Relaxed structures: Mg2In2O5

In Mg2In2O5, every Mg atom was replaced by Cu or Cd. Each began in the structure of Mg2In2O5, and the atoms and the lattice relaxed within its symmetry.

Mg2In2O5 (P63/mmc), relaxed in PBE (Quantum ESPRESSO):
{"group": "P6_3/mmc", "cell": {"a": 3.479, "c": 22.875}, "sites": [["In", "2a", 0, 0, 0], ["In", "2d", "1/3", "2/3", 0.75], ["Mg", "4f", "1/3", "2/3", 0.1325], ["O", "2c", "1/3", "2/3", 0.25], ["O", "4f", "1/3", "2/3", 0.0458], ["O", "4f", "1/3", "2/3", 0.6547]]}

Cd2In2O5 (P63/mmc), relaxed in PBE (Quantum ESPRESSO):
{"group": "P6_3/mmc", "cell": {"a": 3.579, "c": 24.654}, "sites": [["Cd", "4f", "1/3", "2/3", 0.1305], ["In", "2a", 0, 0, 0], ["In", "2d", "1/3", "2/3", 0.75], ["O", "2c", "1/3", "2/3", 0.25], ["O", "4f", "1/3", "2/3", 0.0402], ["O", "4f", "1/3", "2/3", 0.6618]]}

Cd2In2O5 (P63/mmc), held on the lattice of Mg2In2O5, relaxed in PBE (Quantum ESPRESSO):
{"group": "P6_3/mmc", "cell": {"a": 3.479, "c": 22.875}, "sites": [["Cd", "4f", "1/3", "2/3", 0.1306], ["In", "2a", 0, 0, 0], ["In", "2d", "1/3", "2/3", 0.75], ["O", "2c", "1/3", "2/3", 0.25], ["O", "4f", "1/3", "2/3", 0.0389], ["O", "4f", "1/3", "2/3", 0.6595]]}
